Relaxed structures: Pb2CGe

Films of Pb2CGe with (11-20) faces were cut to different thicknesses. Each has the bulk's composition, and bare surfaces. Indices refer to the conventional cell of the ordered crystal (R3m). The in-plane lattice was held at the bulk's, and all atoms relaxed.

The (11-20) surface of Pb2CGe (R3m), 4.1 Å film, relaxed in PBE (Quantum ESPRESSO):
8
Lattice="7.4808 0.0034 0 -2.274 6.7671 0 0 0 15.0575" pbc="T T F"
Ge 3.613 0.101 5.866
C 6.099 3.504 6.846
Pb 4.102 2.544 7.136
Pb -0.962 5.701 7.159
Pb 0.175 2.318 7.898
Pb 2.965 5.927 7.922
C 7.236 0.12 8.211
Ge 2.476 3.485 9.191

The (11-20) surface of Pb2CGe (R3m), 6.2 Å film, relaxed in PBE (Quantum ESPRESSO):
12
Lattice="7.4808 0.0034 0 -2.274 6.7671 0 0 0 17.1151" pbc="T T F"
Pb 5.429 2.097 5.85
Pb -1.882 6.424 6.398
Ge 3.122 0.747 7.182
C 5.62 3.173 7.916
Pb 0.499 2.103 8.558
Ge 3.437 2.958 8.558
Pb 2.791 5.81 8.558
C 4.977 6.564 8.558
C 5.62 3.173 9.199
Ge 3.122 0.747 9.933
Pb -1.882 6.424 10.717
Pb 5.429 2.097 11.265

The (11-20) surface of Pb2CGe (R3m), 8.2 Å film, relaxed in PBE (Quantum ESPRESSO):
16
Lattice="7.4808 0.0034 0 -2.274 6.7671 0 0 0 19.1726" pbc="T T F"
Pb 5.152 1.69 6.444
Ge 2.472 3.878 6.929
Pb -1.75 5.816 6.851
C 4.383 3.767 7.285
Ge 1.332 6.143 7.536
C 0.231 0.157 8.916
Pb 0.825 2.417 9.089
Pb 4.443 3.212 9.588
Pb 3.306 6.596 9.585
Pb -0.312 5.801 10.083
C -0.906 3.54 10.256
Ge 2.469 2.759 11.636
C 5.52 0.383 11.888
Ge 3.609 0.495 12.243
Pb -0.613 2.432 12.321
Pb 4.015 5.074 12.729
